Crystal record: LuScNiO4 (I4mm)

LuScNiO4 was derived from LaScNiO4 (I4mm; itself made from La2NiO4 by substitution) by replacing La by Lu.

How was it computed?
PBEsol: plane-wave DFT (VASP), gave the structure
MACE-MPA-0: machine-learned potential, relaxed for itself
LAK: meta-GGA DFT (VASP), at the PBEsol geometry

Computing times, on virtual CPUs of a shared server
Method | k-points | One run
PBEsol (VASP) | 11×11×11 | 91 s on 6 CPUs
LAK (VASP) | 11×11×11 | 12 min on 6 CPUs
MACE-MPA-0 | n/a | under 1 s on 1 CPU
One run is the wall time to compute the 7-atom cell from scratch, at fixed geometry with those k-points, plus any analysis of its bands, orbitals and charges, which differs between methods.

A machine-learned potential finds that this structure, once disturbed, distorts and gains at least 271 meV per atom. The density of states is a broadened average over interpolated bands, and can be 20% or more from the value at the Fermi level itself. PBEsol often misses the gap of magnetic compounds like this one. PBEsol (VASP): With the Lu_3 pseudopotential, Lu's bonds to O and F come out up to about 1% shorter than in all-electron runs with the same functional, and volumes up to 4% smaller. The spins were started parallel, and another order may lie lower.

What does the calculation predict?
Property | Method and value
Formation energy (eV/atom) | PBEsol gives −2.516
Spin moment per atom (μB) | PBEsol gives 0.08, LAK gives 0.27
Volume per atom (Å³) | PBEsol gives 10.66, MACE-MPA-0 gives 11.39
Density of states at E_F (states/eV per atom) | PBEsol gives 0.21, LAK gives 0.09

It has no band gap in PBEsol, and the states at the Fermi level are mainly Ni d.

What is known of its stability?
At 0 K, MACE-MPA-0 finds it unstable, with imaginary vibration at the zone centre (down to 198i cm⁻¹).

Where are the atoms?
The crystal is tetragonal (I4mm). Its primitive cell in extended XYZ format, in Å:
7
Lattice="0 -3.6287 0 -3.6287 0 0 1.8143 -1.8143 -5.6682" pbc="T T T"
O -1.814 -1.814 -3.586
O 0 -3.629 -2.146
O 0 -1.814 -5.659
O -1.814 -3.629 -5.659
Sc 0 -3.629 -4.112
Ni -1.814 -1.814 -5.648
Lu -1.814 -1.814 -1.529